Relaxed structures: GeSiC2

In GeSiC2, every Ge atom was replaced by Ti, Sn or Pb. Each began in the structure of GeSiC2, and the atoms and the lattice relaxed within its symmetry.

TiSiC2 (R3m), unstable to distortion according to a learned potential, relaxed in r2SCAN+rVV10 (VASP):
{"group": "R3m", "cell": {"a": 2.811, "c": 37.922}, "sites": [["C", "3a", 0, 0, 0.1959], ["C", "3a", 0, 0, 0.5159], ["C", "3a", 0, 0, 0.9332], ["C", "3a", 0, 0, 0.9701], ["Si", "3a", 0, 0, 0.2459], ["Si", "3a", 0, 0, 0.4651], ["Ti", "3a", 0, 0, 0.6773], ["Ti", "3a", 0, 0, 0.7465]]}

TiSiC2 (R3m), unstable to distortion according to a learned potential, relaxed in rev-vdW-DF2 (VASP):
{"group": "R3m", "cell": {"a": 2.813, "c": 38.014}, "sites": [["C", "3a", 0, 0, 0.0294], ["C", "3a", 0, 0, 0.0662], ["C", "3a", 0, 0, 0.4841], ["C", "3a", 0, 0, 0.8043], ["Si", "3a", 0, 0, 0.5352], ["Si", "3a", 0, 0, 0.7541], ["Ti", "3a", 0, 0, 0.2539], ["Ti", "3a", 0, 0, 0.3228]]}

SnSiC2 (R3m), unstable to distortion according to a learned potential, relaxed in r2SCAN+rVV10 (VASP):
{"group": "R3m", "cell": {"a": 3.032, "c": 40.577}, "sites": [["C", "3a", 0, 0, 0.2014], ["C", "3a", 0, 0, 0.5221], ["C", "3a", 0, 0, 0.9311], ["C", "3a", 0, 0, 0.9676], ["Si", "3a", 0, 0, 0.2476], ["Si", "3a", 0, 0, 0.4739], ["Sn", "3a", 0, 0, 0.6655], ["Sn", "3a", 0, 0, 0.7408]]}

SnSiC2 (R3m), unstable to distortion according to a learned potential, relaxed in rev-vdW-DF2 (VASP):
{"group": "R3m", "cell": {"a": 3.04, "c": 40.828}, "sites": [["C", "3a", 0, 0, 0.0328], ["C", "3a", 0, 0, 0.0689], ["C", "3a", 0, 0, 0.4777], ["C", "3a", 0, 0, 0.7987], ["Si", "3a", 0, 0, 0.5261], ["Si", "3a", 0, 0, 0.7525], ["Sn", "3a", 0, 0, 0.2589], ["Sn", "3a", 0, 0, 0.3344]]}

PbSiC2 (R3m), unstable to distortion according to a learned potential, relaxed in r2SCAN+rVV10 (VASP):
{"group": "R3m", "cell": {"a": 2.988, "c": 45.877}, "sites": [["C", "3a", 0, 0, 0.2031], ["C", "3a", 0, 0, 0.5252], ["C", "3a", 0, 0, 0.9265], ["C", "3a", 0, 0, 0.9572], ["Pb", "3a", 0, 0, 0.6649], ["Pb", "3a", 0, 0, 0.7465], ["Si", "3a", 0, 0, 0.2439], ["Si", "3a", 0, 0, 0.4827]]}

PbSiC2 (R3m), unstable to distortion according to a learned potential, relaxed in rev-vdW-DF2 (VASP):
{"group": "R3m", "cell": {"a": 3.001, "c": 45.923}, "sites": [["C", "3a", 0, 0, 0.0427], ["C", "3a", 0, 0, 0.0733], ["C", "3a", 0, 0, 0.4749], ["C", "3a", 0, 0, 0.7972], ["Pb", "3a", 0, 0, 0.2535], ["Pb", "3a", 0, 0, 0.3346], ["Si", "3a", 0, 0, 0.5177], ["Si", "3a", 0, 0, 0.7562]]}

PbSiC2 (R3m), held on the lattice of GeSiC2, relaxed in r2SCAN+rVV10 (VASP):
{"group": "R3m", "cell": {"a": 2.909, "c": 39.47}, "sites": [["C", "3a", 0, 0, 0.0353], ["C", "3a", 0, 0, 0.0709], ["C", "3a", 0, 0, 0.4787], ["C", "3a", 0, 0, 0.8005], ["Pb", "3a", 0, 0, 0.2539], ["Pb", "3a", 0, 0, 0.3295], ["Si", "3a", 0, 0, 0.5265], ["Si", "3a", 0, 0, 0.7546]]}

PbSiC2 (R3m), held on the lattice of GeSiC2, relaxed in rev-vdW-DF2 (VASP):
{"group": "R3m", "cell": {"a": 2.916, "c": 39.312}, "sites": [["C", "3a", 0, 0, 0.035], ["C", "3a", 0, 0, 0.0708], ["C", "3a", 0, 0, 0.4787], ["C", "3a", 0, 0, 0.8008], ["Pb", "3a", 0, 0, 0.2541], ["Pb", "3a", 0, 0, 0.3291], ["Si", "3a", 0, 0, 0.5268], ["Si", "3a", 0, 0, 0.7546]]}
